MnZn2 (Pmn21)

MnZn2 was modelled from MnPd2 (Pnma) by replacing Pd by Pt, then replacing Pt by Zn.

How was it computed?
VASP relaxed the cell in PBEsol, with PBE PAW potentials (Mn_pv, Zn), a 500 eV cutoff, Gaussian smearing of 0.1 eV. That geometry also served for r2SCAN (VASP). A copy was also relaxed with the machine-learned potential SevenNet-l3i5.

Computing times, on virtual CPUs of a shared Intel Xeon server
Method | k-points | One run
PBEsol (VASP) | 6×8×4 | not given
r2SCAN (VASP) | 6×8×4 | not given
SevenNet-l3i5 | n/a | under 1 s on 1 CPU
PBEsol+DMFT (w2dynamics) | 10×6×4 | 9 min on 8 CPUs
One run is the wall time to compute the 12-atom cell from scratch, at fixed geometry with those k-points, plus any analysis of its bands, orbitals and charges, which differs between methods. DMFT's k-points and times are for primitive cells, which can have fewer atoms, and one run covers its bands and all the iterations of its loop.

To within 0.02 Å, the relaxed crystal has the higher symmetry Pnma. In a test of crystals so near a higher symmetry, about one in twenty had stopped over 1 meV per atom short of its minimum. The formation energy's elemental references include antiferromagnetic fcc Mn. The density of states is a broadened average over interpolated bands, and can be 20% or more from the value at the Fermi level itself. Bulk MnZn2 was computed with one antiparallel order, which can lower its symmetry. At its relaxed geometry under PBEsol, the parallel order ends within 15 meV per magnetic atom, so the true order is left open.

Where are the atoms?
The crystal is orthorhombic (Pmn21). Its primitive cell in extended XYZ format, in Å:
12
Lattice="5.3664 0 0 0 3.719 0 0 0 7.9166" pbc="T T T"
Mn 3.274 0.93 4.601
Mn 2.092 2.789 3.316
Mn 4.776 2.789 0.643
Mn 0.591 0.93 7.274
Zn 3.377 0.93 1.958
Zn 1.99 2.789 5.959
Zn 4.673 2.789 5.916
Zn 0.693 0.93 2
Zn 3.331 0.93 7.266
Zn 2.036 2.789 0.651
Zn 4.718 2.789 3.308
Zn 0.647 0.93 4.609

What does the calculation predict?
Property | PBEsol | SevenNet-l3i5 | r2SCAN
Formation energy (eV/atom) | 0.051 | 0.011 | n/a
Volume per atom (Å³) | 13.17 | 14.10 | n/a
Bulk modulus (GPa) | n/a | 93 | n/a
Density of states within 0.4 eV of E_F (states/eV per atom) | 0.65 | n/a | 0.41

It has no band gap in PBEsol, and the states at the Fermi level are mainly Mn d. Dynamical mean-field theory (PBEsol+DMFT in w2dynamics; U = 6 eV and J = 0.76 eV on Mn d) describes the paramagnet at 600 K. Such results depend on U and J. The paramagnet is a bad metal, in which d electrons of Mn scatter too strongly to form quasiparticles, so it has no mass enhancement. It has unscreened d moments of up to 2.8 μB.

What is known of its stability?
At 0 K, SevenNet-l3i5 finds no imaginary vibration in a supercell of 48 atoms. In PBEsol it is unstable against its elements.